Relaxed structures: BaCu2S2

Biaxial strain was applied to BaCu2S2 in the (001) plane. Positive strain is tensile. The atoms and the rest of the lattice relaxed, so that the only stress is the imposed one.

BaCu2S2 (I41/amd), relaxed in r2SCAN+D3(BJ):
{"group": "I4_1/amd", "origin": 2, "cell": {"a": 6.334, "c": 12.176}, "sites": [["Ba", "4b", 0, 0.25, 0.375], ["Cu", "8c", 0, 0, 0], ["S", "8e", 0, 0.25, 0.1176]]}

BaCu2S2 (I41/amd), -1% biaxial strain in the (001) plane, relaxed in r2SCAN:
{"group": "I4_1/amd", "origin": 2, "cell": {"a": 6.332, "c": 12.301}, "sites": [["Ba", "4b", 0, 0.25, 0.375], ["Cu", "8c", 0, 0, 0], ["S", "8e", 0, 0.25, 0.1171]]}

BaCu2S2 (I41/amd), -1% biaxial strain in the (001) plane, relaxed in PBEsol:
{"group": "I4_1/amd", "origin": 2, "cell": {"a": 6.231, "c": 12.183}, "sites": [["Ba", "4b", 0, 0.25, 0.375], ["Cu", "8c", 0, 0, 0], ["S", "8e", 0, 0.25, 0.1192]]}

BaCu2S2 (I41/amd), -2% biaxial strain in the (001) plane, relaxed in r2SCAN:
{"group": "I4_1/amd", "origin": 2, "cell": {"a": 6.268, "c": 12.377}, "sites": [["Ba", "4b", 0, 0.25, 0.375], ["Cu", "8c", 0, 0, 0], ["S", "8e", 0, 0.25, 0.1179]]}

BaCu2S2 (I41/amd), -2% biaxial strain in the (001) plane, relaxed in PBEsol:
{"group": "I4_1/amd", "origin": 2, "cell": {"a": 6.168, "c": 12.253}, "sites": [["Ba", "4b", 0, 0.25, 0.375], ["Cu", "8c", 0, 0, 0], ["S", "8e", 0, 0.25, 0.12]]}

BaCu2S2 (I41/amd), -3% biaxial strain in the (001) plane, relaxed in r2SCAN:
{"group": "I4_1/amd", "origin": 2, "cell": {"a": 6.204, "c": 12.453}, "sites": [["Ba", "4b", 0, 0.25, 0.375], ["Cu", "8c", 0, 0, 0], ["S", "8e", 0, 0.25, 0.1186]]}

BaCu2S2 (I41/amd), -3% biaxial strain in the (001) plane, relaxed in PBEsol:
{"group": "I4_1/amd", "origin": 2, "cell": {"a": 6.105, "c": 12.323}, "sites": [["Ba", "4b", 0, 0.25, 0.375], ["Cu", "8c", 0, 0, 0], ["S", "8e", 0, 0.25, 0.1207]]}

BaCu2S2 (I41/amd), -3% biaxial strain in the (001) plane, relaxed in r2SCAN+D3(BJ):
{"group": "I4_1/amd", "origin": 2, "cell": {"a": 6.144, "c": 12.388}, "sites": [["Ba", "4b", 0, 0.25, 0.375], ["Cu", "8c", 0, 0, 0], ["S", "8e", 0, 0.25, 0.12]]}

BaCu2S2 (I41/amd), -3% biaxial strain in the (001) plane, other dimensions held, relaxed in r2SCAN:
{"group": "I4_1/amd", "origin": 2, "cell": {"a": 6.204, "c": 12.223}, "sites": [["Ba", "4b", 0, 0.25, 0.375], ["Cu", "8c", 0, 0, 0], ["S", "8e", 0, 0.25, 0.1198]]}

BaCu2S2 (I41/amd), -3% biaxial strain in the (001) plane, other dimensions held, relaxed in PBEsol:
{"group": "I4_1/amd", "origin": 2, "cell": {"a": 6.105, "c": 12.113}, "sites": [["Ba", "4b", 0, 0.25, 0.375], ["Cu", "8c", 0, 0, 0], ["S", "8e", 0, 0.25, 0.1218]]}
